Relaxed structures: Ti3S3Se2Te

Hydrostatic pressure was applied to Ti3S3Se2Te. The atoms and the lattice relaxed at each pressure.

Ti3S3Se2Te (R3), relaxed in vdW-DF-C09 (SIESTA):
{"group": "R3", "cell": {"a": 6.021, "c": 17.923}, "sites": [["S", "9b", 0.0005, 0.6711, 0.4146], ["Se", "3a", 0, 0, 0.5822], ["Se", "3a", 0, 0, 0.9155], ["Te", "3a", 0, 0, 0.236], ["Ti", "9b", 0.0059, 0.3335, 0.6742]]}

Ti3S3Se2Te (R3), at 0.5 GPa, relaxed in r2SCAN+D3(BJ) (our DFT code):
{"group": "R3", "cell": {"a": 6.049, "c": 18.039}, "sites": [["S", "9b", 0.0006, 0.6717, 0.4125], ["Se", "3a", 0, 0, 0.5849], ["Se", "3a", 0, 0, 0.9182], ["Te", "3a", 0, 0, 0.238], ["Ti", "9b", 0.0061, 0.3333, 0.6738]]}

Ti3S3Se2Te (R3), at 0.5 GPa, relaxed in rVV10 (our DFT code):
{"group": "R3", "cell": {"a": 6.12, "c": 18.181}, "sites": [["S", "9b", 0.0005, 0.6717, 0.4129], ["Se", "3a", 0, 0, 0.5838], ["Se", "3a", 0, 0, 0.9172], ["Te", "3a", 0, 0, 0.2372], ["Ti", "9b", 0, 0.3399, 0.341]]}

Ti3S3Se2Te (R3), at 0.5 GPa, relaxed in HSE06+D3(BJ) (our DFT code):
{"group": "R3", "cell": {"a": 5.946, "c": 17.358}, "sites": [["S", "9b", 0.0051, 0.6675, 0.2507], ["Se", "3a", 0, 0, 0.0852], ["Se", "3a", 0, 0, 0.4185], ["Te", "3a", 0, 0, 0.7648], ["Ti", "9b", 0.0001, 0.3391, 0.6598]]}

Ti3S3Se2Te (R3), at 0.5 GPa, relaxed in vdW-DF-C09 (SIESTA):
{"group": "R3", "cell": {"a": 6.006, "c": 17.793}, "sites": [["S", "9b", 0.0046, 0.6673, 0.2514], ["Se", "3a", 0, 0, 0.0852], ["Se", "3a", 0, 0, 0.4185], ["Te", "3a", 0, 0, 0.7646], ["Ti", "9b", 0.0002, 0.3393, 0.6592]]}

Ti3S3Se2Te (R3), at 1 GPa, relaxed in r2SCAN+D3(BJ) (our DFT code):
{"group": "R3", "cell": {"a": 6.035, "c": 17.885}, "sites": [["S", "9b", 0.0051, 0.6673, 0.2534], ["Se", "3a", 0, 0, 0.0826], ["Se", "3a", 0, 0, 0.4159], ["Te", "3a", 0, 0, 0.7627], ["Ti", "9b", 0, 0.3395, 0.6595]]}

Ti3S3Se2Te (R3), at 1 GPa, relaxed in rVV10 (our DFT code):
{"group": "R3", "cell": {"a": 6.104, "c": 18.039}, "sites": [["S", "9b", 0.0006, 0.6717, 0.4136], ["Se", "3a", 0, 0, 0.5831], ["Se", "3a", 0, 0, 0.9164], ["Te", "3a", 0, 0, 0.2365], ["Ti", "9b", 0.0065, 0.3333, 0.6744]]}

Ti3S3Se2Te (R3), at 1 GPa, relaxed in HSE06+D3(BJ) (our DFT code):
{"group": "R3", "cell": {"a": 5.932, "c": 17.259}, "sites": [["S", "9b", 0.0051, 0.6675, 0.2501], ["Se", "3a", 0, 0, 0.0858], ["Se", "3a", 0, 0, 0.4191], ["Te", "3a", 0, 0, 0.7653], ["Ti", "9b", 0.0001, 0.3391, 0.6599]]}

Ti3S3Se2Te (R3), at 1 GPa, relaxed in vdW-DF-C09 (SIESTA):
{"group": "R3", "cell": {"a": 5.992, "c": 17.675}, "sites": [["S", "9b", 0.0007, 0.6712, 0.416], ["Se", "3a", 0, 0, 0.5808], ["Se", "3a", 0, 0, 0.9141], ["Te", "3a", 0, 0, 0.2348], ["Ti", "9b", 0.0059, 0.3335, 0.6741]]}

Ti3S3Se2Te (R3), at 1.5 GPa, relaxed in r2SCAN+D3(BJ) (our DFT code):
{"group": "R3", "cell": {"a": 6.021, "c": 17.752}, "sites": [["S", "9b", 0.0051, 0.6673, 0.2527], ["Se", "3a", 0, 0, 0.0833], ["Se", "3a", 0, 0, 0.4167], ["Te", "3a", 0, 0, 0.7633], ["Ti", "9b", 0, 0.3394, 0.6595]]}

Ti3S3Se2Te (R3), at 1.5 GPa, relaxed in rVV10 (our DFT code):
{"group": "R3", "cell": {"a": 6.089, "c": 17.916}, "sites": [["S", "9b", 0.0007, 0.6718, 0.4143], ["Se", "3a", 0, 0, 0.5824], ["Se", "3a", 0, 0, 0.9157], ["Te", "3a", 0, 0, 0.236], ["Ti", "9b", 0.0065, 0.3334, 0.6743]]}

Ti3S3Se2Te (R3), at 1.5 GPa, relaxed in HSE06+D3(BJ) (our DFT code):
{"group": "R3", "cell": {"a": 5.917, "c": 17.169}, "sites": [["S", "9b", 0.0051, 0.6676, 0.2495], ["Se", "3a", 0, 0, 0.0864], ["Se", "3a", 0, 0, 0.4196], ["Te", "3a", 0, 0, 0.7658], ["Ti", "9b", 0.0001, 0.3391, 0.6599]]}

Ti3S3Se2Te (R3), at 1.5 GPa, relaxed in vdW-DF-C09 (SIESTA):
{"group": "R3", "cell": {"a": 5.977, "c": 17.575}, "sites": [["S", "9b", 0.0007, 0.6713, 0.4166], ["Se", "3a", 0, 0, 0.5802], ["Se", "3a", 0, 0, 0.9135], ["Te", "3a", 0, 0, 0.2344], ["Ti", "9b", 0.006, 0.3335, 0.6741]]}

Ti3S3Se2Te (R3), at 2 GPa, relaxed in r2SCAN+D3(BJ) (our DFT code):
{"group": "R3", "cell": {"a": 6.007, "c": 17.635}, "sites": [["S", "9b", 0.0007, 0.6718, 0.4146], ["Se", "3a", 0, 0, 0.5827], ["Se", "3a", 0, 0, 0.916], ["Te", "3a", 0, 0, 0.2361], ["Ti", "9b", 0.0061, 0.3334, 0.6738]]}

Ti3S3Se2Te (R3), at 2 GPa, relaxed in rVV10 (our DFT code):
{"group": "R3", "cell": {"a": 6.074, "c": 17.809}, "sites": [["S", "9b", 0.0007, 0.6718, 0.4149], ["Se", "3a", 0, 0, 0.5818], ["Se", "3a", 0, 0, 0.9151], ["Te", "3a", 0, 0, 0.2355], ["Ti", "9b", 0.0065, 0.3334, 0.6743]]}

Ti3S3Se2Te (R3), at 2 GPa, relaxed in HSE06+D3(BJ) (our DFT code):
{"group": "R3", "cell": {"a": 5.904, "c": 17.089}, "sites": [["S", "9b", 0.0051, 0.6676, 0.2491], ["Se", "3a", 0, 0, 0.0869], ["Se", "3a", 0, 0, 0.4201], ["Te", "3a", 0, 0, 0.7662], ["Ti", "9b", 0.0001, 0.3391, 0.6599]]}

Ti3S3Se2Te (R3), at 2 GPa, relaxed in vdW-DF-C09 (SIESTA):
{"group": "R3", "cell": {"a": 5.962, "c": 17.485}, "sites": [["S", "9b", 0.0008, 0.6713, 0.4171], ["Se", "3a", 0, 0, 0.5796], ["Se", "3a", 0, 0, 0.9129], ["Te", "3a", 0, 0, 0.2339], ["Ti", "9b", 0.006, 0.3336, 0.6741]]}
